Relaxed structures: CsUAuSe3

Films of CsUAuSe3 with (110) faces were cut to different thicknesses. Each has the bulk's composition, and bare surfaces. Indices refer to the conventional cell of the ordered crystal (Cmcm). The in-plane lattice was held at the bulk's, and all atoms relaxed.

CsUAuSe3 (Cmcm), spin-polarized, relaxed in PBEsol:
{"group": "Cmcm", "cell": {"a": 4.124, "b": 15.837, "c": 10.537}, "sites": [["Au", "4c", 0, 0.4589, 0.25], ["Cs", "4c", 0, 0.2523, 0.75], ["Se", "4c", 0, 0.0627, 0.25], ["Se", "8f", 0, 0.3796, 0.04], ["U", "4a", 0, 0, 0]]}

The (110) surface of CsUAuSe3 (Cmcm), 4.0 Å film, spin-polarized, relaxed in PBEsol:
12
Lattice="10.5375 0 0 0 8.1827 0 0 0 16.6624" pbc="T T F"
Se 0.343 6.88 7.03
Se 4.926 6.88 7.03
Cs 7.903 5.21 7.228
Au 2.634 7.734 7.217
Se 2.634 1.906 8.155
U 0 1.039 8.331
U 5.269 1.039 8.331
Se 7.903 0.172 8.508
Au 7.903 2.527 9.446
Cs 2.634 5.051 9.434
Se 5.612 3.381 9.633
Se 10.194 3.381 9.633

The (110) surface of CsUAuSe3 (Cmcm), 8.0 Å film, spin-polarized, relaxed in PBEsol:
24
Lattice="10.5375 0 0 0 8.1827 0 0 0 20.6531" pbc="T T F"
Cs 7.903 5.09 7.008
Se 0.313 6.942 6.952
Se 4.956 6.942 6.952
Au 2.634 7.713 7.058
Se 2.634 1.911 8.123
Se 7.903 0.286 8.277
U 0.08 0.852 8.62
U 5.189 0.852 8.62
Cs 2.634 5.174 9.405
Se 5.739 3.512 9.588
Se 10.067 3.512 9.588
Au 7.903 2.197 10.019
Au 2.634 0.92 10.634
Se 0.47 7.788 11.065
Se 4.799 7.788 11.065
Cs 7.903 6.126 11.249
U 5.348 2.265 12.033
U 10.458 2.265 12.033
Se 2.634 2.832 12.376
Se 7.903 1.207 12.53
Au 7.903 3.587 13.595
Cs 2.634 6.21 13.645
Se 5.582 4.358 13.701
Se 10.225 4.358 13.701

The (110) surface of CsUAuSe3 (Cmcm), 12.0 Å film, spin-polarized, relaxed in PBEsol:
36
Lattice="10.5375 0 0 0 8.1827 0 0 0 24.6437" pbc="T T F"
Se 0.309 6.921 6.882
Se 4.96 6.921 6.882
Au 2.634 7.705 6.982
Cs 7.903 5.021 7.07
Se 2.634 1.906 8.037
Se 7.903 0.263 8.276
U 0.075 0.845 8.546
U 5.193 0.845 8.546
Cs 2.634 5.16 9.257
Se 5.685 3.348 9.796
Se 10.122 3.348 9.796
Au 7.903 2.13 10.097
Au 2.634 0.911 10.557
Se 0.467 7.783 10.971
Se 4.802 7.783 10.971
Cs 7.903 5.995 11.134
Se 2.634 3.031 12.089
U 0 2.078 12.322
U 5.269 2.078 12.322
Se 7.903 1.125 12.555
Cs 2.634 6.345 13.509
Se 5.735 4.556 13.673
Se 10.071 4.556 13.673
Au 7.903 3.245 14.087
Au 2.634 2.026 14.546
Se 0.416 0.808 14.847
Se 4.853 0.808 14.847
Cs 7.903 7.179 15.387
U 5.344 3.311 16.098
U 10.462 3.311 16.098
Se 2.634 3.894 16.368
Se 7.903 2.251 16.606
Cs 2.634 7.318 17.574
Au 7.903 4.635 17.662
Se 5.578 5.418 17.761
Se 10.229 5.418 17.761
